Relaxed structures: Zn6S5Se

One point defect at a time was put into Zn6S5Se: S vacancy (site 4 of 5); Zn vacancy (site 4 of 6). The perfect cell has 24 atoms. Its lattice was held, and the atoms relaxed.

Zn6S5Se (P1), relaxed in PBE (VASP):
24
Lattice="0.0007 -3.8807 6.3641 -0.0007 -3.8807 -6.3641 10.0803 1.9404 0.0012" pbc="T T T"
S 2.211 -3.881 -5.574
Zn 2.151 -3.882 -3.212
Zn 8.96 -3.88 -3.201
Zn 5.69 -1.941 -3.211
S 1.087 -5.822 -2.389
Se 4.466 -3.881 -2.367
S 1.087 -1.941 -2.389
S 7.885 -1.939 -2.386
Zn 1.109 -5.822 -0.016
Zn 7.853 -5.82 -0.014
Zn 1.109 -1.941 -0.016
Zn 7.853 -1.939 -0.014
Zn 4.479 -3.881 0.1
Zn 4.479 0 0.1
S 5.632 -5.821 0.804
S 2.212 -3.881 0.79
S 8.958 -3.88 0.789
S 5.632 -1.94 0.804
S 8.958 0.001 0.789
Zn 2.151 -3.882 3.152
Zn 8.96 -3.88 3.163
Zn 5.69 -1.941 3.153
Se 4.466 -3.881 3.997
S 7.886 -1.939 3.978

A neutral S vacancy (site 4 of 5) in Zn6S5Se (P1), 24-atom cell, relaxed in PBE (VASP):
23
Lattice="0.0007 -3.8807 6.3641 -0.0007 -3.8807 -6.3641 10.0803 1.9404 0.0012" pbc="T T T"
S 2.22 -3.895 -5.545
Zn 5.886 -1.835 -3.929
Zn 2.219 -3.898 -3.139
Zn 8.934 -3.894 -3.114
S 1.108 -5.837 -2.37
Se 4.575 -3.736 -2.439
S 1.108 -1.941 -2.358
S 7.857 -1.916 -2.408
Zn 4.31 -0.39 -0.107
Zn 1.08 -5.835 0
Zn 4.53 -3.838 0.043
Zn 1.047 -1.949 0.02
Zn 7.897 -1.913 -0.039
Zn 7.52 -5.749 0.304
S 2.261 -3.906 0.781
S 8.95 -3.841 0.861
S 5.684 -1.961 0.87
S 8.909 0.03 0.859
Zn 2.184 -3.887 3.161
Zn 8.947 -3.827 3.258
Zn 5.707 -1.892 3.264
Se 4.549 -3.966 3.87
S 7.85 -1.919 4.186

A neutral Zn vacancy (site 4 of 6) in Zn6S5Se (P1), 24-atom cell, spin-polarized, relaxed in PBE (VASP):
23
Lattice="0.0007 -3.8807 6.3641 -0.0007 -3.8807 -6.3641 10.0803 1.9404 0.0012" pbc="T T T"
S 2.217 -3.888 -5.574
Zn 2.208 -3.872 -3.192
Zn 8.931 -3.831 -3.161
S 1.118 -5.816 -2.381
Se 4.55 -3.745 -2.423
S 1.09 -1.941 -2.387
S 7.843 -1.945 -2.364
Zn 1.102 -5.824 0.007
Zn 7.788 -5.823 0.019
Zn 1.084 -1.938 -0.003
Zn 7.862 -1.943 -0.038
Zn 4.487 0.018 0.049
Zn 4.485 -3.898 0.053
S 5.573 -5.821 0.774
S 2.212 -3.873 0.789
S 8.949 -3.891 0.808
S 5.62 -1.94 0.803
S 8.943 0.007 0.815
Zn 2.199 -3.883 3.169
Zn 8.915 -3.934 3.193
Zn 5.674 -1.938 3.156
Se 4.541 -4.012 3.94
S 7.884 -1.942 3.988
